Relaxed structures: WP2

The crystal structure of WP2 was changed from C2/m to Cmc21 or pyrite. The composition was held, and the atoms and the lattice relaxed within each structure's symmetry.

WP2 (Pa-3), unstable to distortion according to a learned potential, relaxed in PBE (VASP):
{"group": "Pa-3", "cell": {"a": 5.933}, "sites": [["P", "8c", 0.111, 0.611, 0.889], ["W", "4a", 0, 0, 0]]}
